Relaxed structures: Ga2AlP3

In Ga2AlP3, one Al atom in 8 (site 1 of 2) was replaced by Zn or In. All runs used one cell of 48 atoms, in which the atoms and the lattice relaxed.

Ga2AlP3 (P3m1), relaxed in PBEsol (VASP):
{"group": "P3m1", "cell": {"a": 3.853, "c": 18.865}, "sites": [["Al", "1b", "1/3", "2/3", 0.6662], ["Al", "1c", "2/3", "1/3", 0.8339], ["Ga", "1a", 0, 0, 0.0008], ["Ga", "1a", 0, 0, 0.4992], ["Ga", "1b", "1/3", "2/3", 0.1668], ["Ga", "1c", "2/3", "1/3", 0.333], ["P", "1a", 0, 0, 0.1255], ["P", "1a", 0, 0, 0.6242], ["P", "1b", "1/3", "2/3", 0.2916], ["P", "1b", "1/3", "2/3", 0.7918], ["P", "1c", "2/3", "1/3", 0.4577], ["P", "1c", "2/3", "1/3", 0.9592]]}

Zn substituting for Al (site 1 of 2) in Ga2AlP3 (P3m1), 1 in 8, relaxed in PBEsol (VASP):
{"group": "P3m1", "cell": {"a": 7.692, "c": 18.89}, "sites": [["Al", "1c", "2/3", "1/3", 0.8331], ["Al", "3d", 0.1653, 0.3305, 0.8336], ["Al", "3d", 0.5014, 0.0027, 0.6658], ["Ga", "1a", 0, 0, 0.1666], ["Ga", "1b", "1/3", "2/3", 0.001], ["Ga", "1b", "1/3", "2/3", 0.5], ["Ga", "1c", "2/3", "1/3", 0.333], ["Ga", "3d", 0.1666, 0.3332, 0.3335], ["Ga", "3d", 0.3332, 0.1666, 0.0004], ["Ga", "3d", 0.3344, 0.1672, 0.501], ["Ga", "3d", 0.5, 0, 0.1667], ["P", "1a", 0, 0, 0.2914], ["P", "1a", 0, 0, 0.7914], ["P", "1b", "1/3", "2/3", 0.1256], ["P", "1b", "1/3", "2/3", 0.6243], ["P", "1c", "2/3", "1/3", 0.457], ["P", "1c", "2/3", "1/3", 0.9588], ["P", "3d", 0.0002, 0.5001, 0.2914], ["P", "3d", 0.0006, 0.5003, 0.7914], ["P", "3d", 0.1665, 0.3329, 0.4578], ["P", "3d", 0.1671, 0.3341, 0.9592], ["P", "3d", 0.3304, 0.1652, 0.6241], ["P", "3d", 0.3334, 0.1667, 0.1253], ["Zn", "1a", 0, 0, 0.6677]]}

In substituting for Al (site 1 of 2) in Ga2AlP3 (P3m1), 1 in 8, relaxed in PBEsol (VASP):
{"group": "P3m1", "cell": {"a": 7.726, "c": 18.922}, "sites": [["Al", "1c", "2/3", "1/3", 0.834], ["Al", "3d", 0.0004, 0.5002, 0.666], ["Al", "3d", 0.1684, 0.3368, 0.8358], ["Ga", "1a", 0, 0, 0.1667], ["Ga", "1b", "1/3", "2/3", 0.0029], ["Ga", "1b", "1/3", "2/3", 0.4989], ["Ga", "1c", "2/3", "1/3", 0.3312], ["Ga", "3d", 0.1667, 0.3334, 0.3326], ["Ga", "3d", 0.3335, 0.1668, 0.0011], ["Ga", "3d", 0.3354, 0.1677, 0.4972], ["Ga", "3d", 0.5001, 0.0001, 0.1668], ["In", "1a", 0, 0, 0.6676], ["P", "1a", 0, 0, 0.2914], ["P", "1a", 0, 0, 0.8003], ["P", "1b", "1/3", "2/3", 0.1266], ["P", "1b", "1/3", "2/3", 0.624], ["P", "1c", "2/3", "1/3", 0.4549], ["P", "1c", "2/3", "1/3", 0.9592], ["P", "3d", 0.0001, 0.5, 0.7917], ["P", "3d", 0.0004, 0.5002, 0.2912], ["P", "3d", 0.1668, 0.3335, 0.4572], ["P", "3d", 0.1676, 0.3352, 0.9607], ["P", "3d", 0.3335, 0.1668, 0.1256], ["P", "3d", 0.3481, 0.174, 0.6214]]}
